Relaxed structures: Pt3PdTe8

In Pt3PdTe8, one Te atom in 24 (site 1 of 3) was replaced by P, S or I. All runs used one cell of 36 atoms, in which the atoms and the lattice relaxed.

P substituting for Te (site 1 of 3) in Pt3PdTe8 (C2/m), 1 in 24, relaxed in r2SCAN:
36
Lattice="-5.4181 0 7.007 5.4413 0 6.9969 -5.4297 12.0967 0.0051" pbc="T T T"
Pd 0.02 0 0.081
Te -4.052 10.075 1.16
P -0.974 0 2.342
Te -1.36 3.979 2.34
Pt 0.026 1.924 3.445
Pt -0.021 6.026 3.504
Pt -5.403 10.172 3.45
Te 1.413 4.022 4.626
Te -4.016 8.075 4.631
Te 1.389 0 4.674
Te -4.098 4.042 4.666
Te -1.354 1.982 5.769
Te -1.361 6.028 5.84
Te -6.791 6.069 5.845
Te -6.784 10.115 5.774
Te -1.365 10.086 5.871
Pt -0.004 0 6.995
Pt -5.433 4.037 7.011
Pd -0.007 4.008 6.998
Pd -5.436 8.089 7.003
Pt -0.003 8.06 7.006
Te -4.04 2.022 8.162
Te 1.356 2.002 8.195
Te 1.343 6.037 8.178
Te -4.086 6.06 8.183
Te -4.074 10.095 8.2
Te -1.356 0 9.342
Te -1.349 8.118 9.342
Te -1.426 4.043 9.385
Te -6.855 8.053 9.39
Pt -0.02 2.02 10.522
Pt -0.009 6.07 10.505
Pt -5.45 10.077 10.528
Te 1.407 0 11.633
Te -4.086 8.054 11.668
Te -1.353 2.011 12.873

P substituting for Te (site 1 of 3) in Pt3PdTe8 (C2/m), 1 in 24, relaxed in PBEsol:
36
Lattice="-5.0987 0 6.9796 5.1192 0 6.9685 -5.1089 12.067 0.0055" pbc="T T T"
Pd -0.012 0 0.078
Te -3.763 10.059 1.16
P -1.039 0 2.33
Te -1.357 3.984 2.325
Pt -0.018 1.918 3.431
Pt -5.127 10.149 3.436
Pt -0.013 6.013 3.488
Te 1.355 0 4.645
Te 1.362 3.988 4.621
Te -3.746 8.079 4.627
Te -3.776 4.032 4.652
Te -1.35 1.981 5.768
Te -1.34 6.011 5.817
Te -6.449 6.056 5.823
Te -6.459 10.086 5.773
Te -1.351 10.059 5.835
Pt 0.004 0 6.969
Pt -5.112 4.027 6.982
Pd 0.007 3.991 6.976
Pt -0.003 8.04 6.977
Pd -5.102 8.076 6.982
Te -3.753 2.008 8.134
Te -3.764 6.04 8.149
Te 1.345 6.027 8.143
Te 1.373 1.984 8.161
Te -3.735 10.083 8.166
Te -1.325 0 9.306
Te -1.375 4.027 9.322
Te -6.484 8.04 9.327
Te -1.346 8.083 9.299
Pt 0.003 2.012 10.477
Pt -0.003 6.054 10.462
Pt -5.106 10.055 10.483
Te 1.399 0 11.613
Te -3.765 8.035 11.627
Te -1.341 2.008 12.809

P substituting for Te (site 1 of 3) in Pt3PdTe8 (C2/m), 1 in 24, relaxed in HSE06:
36
Lattice="-5.2995 0 6.9932 5.3642 0 7.0156 -5.3319 12.0466 -0.0112" pbc="T T T"
Pd 0.021 0 0.062
Te -3.979 10.046 1.13
Te -1.328 3.964 2.341
P -0.957 0 2.354
Pt 0.059 1.925 3.441
Pt -5.273 10.121 3.429
Pt -0.007 6.003 3.505
Te 1.471 4.012 4.545
Te -3.861 8.035 4.534
Te 1.383 0 4.674
Te -4.006 4.022 4.655
Te -1.288 1.993 5.773
Te -6.631 6.071 5.84
Te -6.62 10.053 5.762
Te -1.3 5.976 5.851
Te -1.327 10.047 5.887
Pt 0.017 0 7
Pt -5.313 4.024 6.998
Pd 0.014 3.982 6.999
Pt 0.019 8.022 7.01
Pd -5.318 8.065 6.988
Te -3.947 2 8.134
Te 1.336 2.01 8.199
Te 1.324 5.979 8.168
Te -4.007 6.067 8.157
Te -3.996 10.037 8.188
Te -1.316 0 9.343
Te -1.296 8.083 9.345
Te -1.439 4.032 9.48
Te -6.771 8.014 9.468
Pt -0.007 2.012 10.539
Pt 0.025 6.043 10.51
Pt -5.339 10.035 10.528
Te 1.412 0 11.607
Te -3.973 8.025 11.66
Te -1.294 1.999 12.891

S substituting for Te (site 1 of 3) in Pt3PdTe8 (C2/m), 1 in 24, relaxed in r2SCAN:
36
Lattice="-5.4308 0 6.9994 5.448 0 6.9848 -5.4394 12.0913 0.0073" pbc="T T T"
Pd 0.022 0 0.078
Te -4.01 10.041 1.152
Te -1.354 3.974 2.326
S -1.062 0 2.364
Pt 0.049 1.937 3.444
Pt -0.019 6.017 3.491
Pt -5.39 10.154 3.452
Te 1.379 3.971 4.601
Te -4.06 8.12 4.608
Te 1.425 0 4.686
Te -4.104 4.048 4.651
Te -1.359 1.976 5.764
Te -1.362 6.027 5.824
Te -6.801 6.065 5.831
Te -6.798 10.115 5.771
Te -1.372 10.074 5.871
Pt -0.004 0 6.99
Pt -5.428 4.042 6.998
Pd -0.014 3.998 6.985
Pt 0.011 8.049 6.99
Pd -5.453 8.094 6.993
Te -4.001 2.051 8.144
Te 1.345 2.001 8.192
Te 1.354 6.025 8.163
Te -4.085 6.067 8.171
Te -4.094 10.09 8.199
Te -1.376 0 9.328
Te -1.346 8.117 9.318
Te -1.431 4.037 9.358
Te -6.87 8.054 9.366
Pt -0.035 2.016 10.514
Pt -0.011 6.074 10.483
Pt -5.474 10.075 10.522
Te -4.095 8.043 11.644
Te 1.337 0 11.689
Te -1.364 2.017 12.863

S substituting for Te (site 1 of 3) in Pt3PdTe8 (C2/m), 1 in 24, relaxed in PBEsol:
36
Lattice="-5.1164 0 6.9817 5.1349 0 6.9689 -5.1257 12.0635 0.0064" pbc="T T T"
Pd -0.008 0 0.079
Te -3.746 10.031 1.154
S -1.093 0 2.349
Te -1.352 3.982 2.319
Pt 0.002 1.93 3.438
Pt -5.124 10.134 3.444
Pt -0.012 6.007 3.483
Te -3.79 4.036 4.645
Te 1.341 3.954 4.603
Te -3.785 8.11 4.609
Te 1.38 0 4.665
Te -1.35 1.978 5.775
Te -6.468 6.049 5.816
Te -1.342 6.014 5.81
Te -6.476 10.085 5.782
Te -1.352 10.054 5.836
Pt 0.008 0 6.976
Pt -5.119 4.03 6.979
Pd 0.001 3.99 6.971
Pt 0.007 8.034 6.973
Pd -5.124 8.074 6.978
Te -3.737 2.032 8.13
Te 1.349 6.019 8.145
Te 1.359 1.998 8.162
Te -3.777 6.044 8.151
Te -3.766 10.065 8.169
Te -1.332 0 9.308
Te -1.376 4.023 9.316
Te -6.502 8.041 9.323
Te -1.343 8.082 9.294
Pt -0.001 2.011 10.483
Pt -0.003 6.056 10.458
Pt -5.127 10.053 10.489
Te -3.78 8.028 11.621
Te 1.345 0 11.68
Te -1.343 2.01 12.812

I substituting for Te (site 1 of 3) in Pt3PdTe8 (C2/m), 1 in 24, relaxed in r2SCAN:
36
Lattice="-5.4734 0 7.0318 5.478 0 7.0079 -5.4757 12.1652 0.012" pbc="T T T"
Te -4.089 10.126 1.199
I -1.584 0 2.38
Te -1.315 4.058 2.351
Pt 0.046 2.07 3.534
Pt -5.455 6.072 3.518
Pt -5.43 10.096 3.546
Te 1.369 0 4.685
Te -4.114 4.046 4.681
Te 1.438 4.082 4.666
Te -4.038 8.083 4.678
Te -1.339 2.038 5.832
Te -6.864 6.04 5.833
Te -1.388 6.125 5.821
Te -6.815 10.127 5.844
Te -1.345 10.129 5.855
Pt -0.012 0 7.023
Pt -5.457 4.054 7.03
Pd -0.009 4.071 7.012
Pd -5.485 8.094 7.024
Pt 0.018 8.111 7.018
Te -4.086 2.039 8.219
Te 1.321 2.038 8.189
Te -4.104 6.083 8.201
Te 1.372 6.082 8.189
Te -4.154 10.127 8.201
Te -1.39 0 9.36
Te -1.393 4.065 9.378
Te -6.869 8.1 9.39
Te -1.313 8.107 9.371
Pt -0.013 2.025 10.529
Pt -5.453 6.093 10.538
Pt -5.489 10.14 10.541
Te 1.351 0 11.7
Te -4.111 8.119 11.701
Te -1.343 2.037 12.875
Pd 0.015 0 14.017

I substituting for Te (site 1 of 3) in Pt3PdTe8 (C2/m), 1 in 24, relaxed in PBEsol:
36
Lattice="-5.1434 0 7.012 5.1617 0 6.9989 -5.1526 12.1345 0.0065" pbc="T T T"
Te -3.786 10.098 1.185
Te -1.316 4.048 2.343
I -1.476 0 2.36
Pt 0.034 2.051 3.519
Pt -5.137 6.062 3.506
Pt -5.118 10.084 3.526
Te 1.359 0 4.675
Te -3.803 4.04 4.666
Te 1.406 4.061 4.659
Te -3.746 8.073 4.665
Te -1.327 2.029 5.828
Te -6.504 6.041 5.826
Te -1.351 6.093 5.819
Te -6.48 10.106 5.835
Te -1.329 10.104 5.838
Pt 0.004 0 7.008
Pt -5.133 4.045 7.01
Pd -0.003 4.058 6.998
Pd -5.155 8.077 7.005
Pt 0.02 8.09 7.003
Te -3.777 2.037 8.19
Te 1.32 2.045 8.165
Te -3.795 6.068 8.179
Te 1.358 6.066 8.173
Te -3.833 10.089 8.172
Te -1.341 0 9.344
Te -1.307 8.087 9.349
Te -1.368 4.05 9.354
Te -6.521 8.085 9.361
Pt 0.008 2.021 10.508
Pt -5.127 6.073 10.511
Pt -5.145 10.114 10.515
Te 1.354 0 11.698
Te -3.794 8.095 11.672
Te -1.32 2.03 12.844
Pd 0.025 0 13.999
